Relaxed structures: Bi

Biaxial strain was applied to pure Bi in the (010) plane. Positive strain is tensile. The atoms and the rest of the lattice relaxed, so that the only stress is the imposed one.

Bi (Cmce), relaxed in PBEsol:
{"group": "Cmce", "cell": {"a": 11.342, "b": 6.66, "c": 6.535}, "sites": [["Bi", "8d", 0.2065, 0, 0], ["Bi", "8f", 0, 0.1826, 0.3349]]}

Bi (Cmce), relaxed in HSE06:
{"group": "Cmce", "cell": {"a": 11.331, "b": 6.783, "c": 6.572}, "sites": [["Bi", "8d", 0.2051, 0, 0], ["Bi", "8f", 0, 0.1925, 0.349]]}

Bi (Cmce), -0.75% biaxial strain in the (010) plane, relaxed in PBEsol:
{"group": "Cmce", "cell": {"a": 11.252, "b": 6.715, "c": 6.488}, "sites": [["Bi", "8d", 0.2071, 0, 0], ["Bi", "8f", 0, 0.1832, 0.3361]]}

Bi (Cmce), -0.75% biaxial strain in the (010) plane, relaxed in HSE06:
{"group": "Cmce", "cell": {"a": 11.246, "b": 6.854, "c": 6.523}, "sites": [["Bi", "8d", 0.2056, 0, 0], ["Bi", "8f", 0, 0.1955, 0.3541]]}

Bi (Cmce), -1.5% biaxial strain in the (010) plane, relaxed in PBEsol:
{"group": "Cmce", "cell": {"a": 11.167, "b": 6.766, "c": 6.439}, "sites": [["Bi", "8d", 0.2076, 0, 0], ["Bi", "8f", 0, 0.1836, 0.3369]]}

Bi (Cmce), -2.25% biaxial strain in the (010) plane, relaxed in PBEsol:
{"group": "Cmce", "cell": {"a": 11.082, "b": 6.823, "c": 6.39}, "sites": [["Bi", "8d", 0.2077, 0, 0], ["Bi", "8f", 0, 0.1846, 0.3387]]}

Bi (Cmce), -2.25% biaxial strain in the (010) plane, other dimensions held, relaxed in PBEsol:
{"group": "Cmce", "cell": {"a": 11.082, "b": 6.661, "c": 6.39}, "sites": [["Bi", "8d", 0.2096, 0, 0], ["Bi", "8f", 0, 0.1816, 0.3324]]}

Bi (Cmce), -2.25% biaxial strain in the (010) plane, other dimensions held, relaxed in HSE06:
{"group": "Cmce", "cell": {"a": 11.076, "b": 6.783, "c": 6.425}, "sites": [["Bi", "8d", 0.2075, 0, 0], ["Bi", "8f", 0, 0.1887, 0.3435]]}
